Crystal record: Pt8Cu3AgGa4 (Immm)

Pt8Cu3AgGa4 was built from Pt2CuGa (I4/mmm) by replacing 25% of the Cu by Ag in an ordered pattern.

The geometry is from r2SCAN (VASP, 500 eV cutoff) under symmetry constraints. Values from the machine-learned potential PET-OMAD-S follow a separate relaxation.

Computing times, on virtual CPUs of a shared AMD EPYC server
Method | k-points | One run
r2SCAN (VASP) | 6×6×6 | 5.9 min on 16 CPUs
PET-OMAD-S | n/a | under 1 s on 1 CPU
One run is the wall time to compute the 16-atom cell from scratch, at fixed geometry with those k-points, plus any analysis of its bands, orbitals and charges, which differs between methods.

The density of states is a broadened average over interpolated bands, and can be 20% or more from the value at the Fermi level itself.

The crystal is orthorhombic (Immm). Its primitive cell in fractional coordinates:
a, b, c = 5.695, 7.05, 7.281 Å; α, β, γ = 118.96°, 113.02°, 90°
Ag 0 0 0
Cu 0.2598 0.7598 0.5196
Cu 0.5 0.5 0
Cu 0.7402 0.2402 0.4804
Ga 0 0.5 0
Ga 0.2439 0.2439 0.4879
Ga 0.5 0 0
Ga 0.7561 0.7561 0.5121
Pt 0.6202 0.1371 0.7459
Pt 0.8743 0.8629 0.2541
Pt 0.1257 0.6088 0.7459
Pt 0.3798 0.3912 0.2541
Pt 0.1257 0.1371 0.7459
Pt 0.3798 0.8629 0.2541
Pt 0.6202 0.6088 0.7459
Pt 0.8743 0.3912 0.2541

At 0 K, PET-OMAD-S finds no imaginary vibration in a supercell of 32 atoms.

Property | r2SCAN | PET-OMAD-S
Formation energy (eV/atom) | −0.479 | −0.461
Volume per atom (Å³) | 14.30 | 14.07
Bulk modulus (GPa) | n/a | 196
Density of states within 0.4 eV of E_F (states/eV per atom) | 0.25 | n/a

It has no band gap in r2SCAN.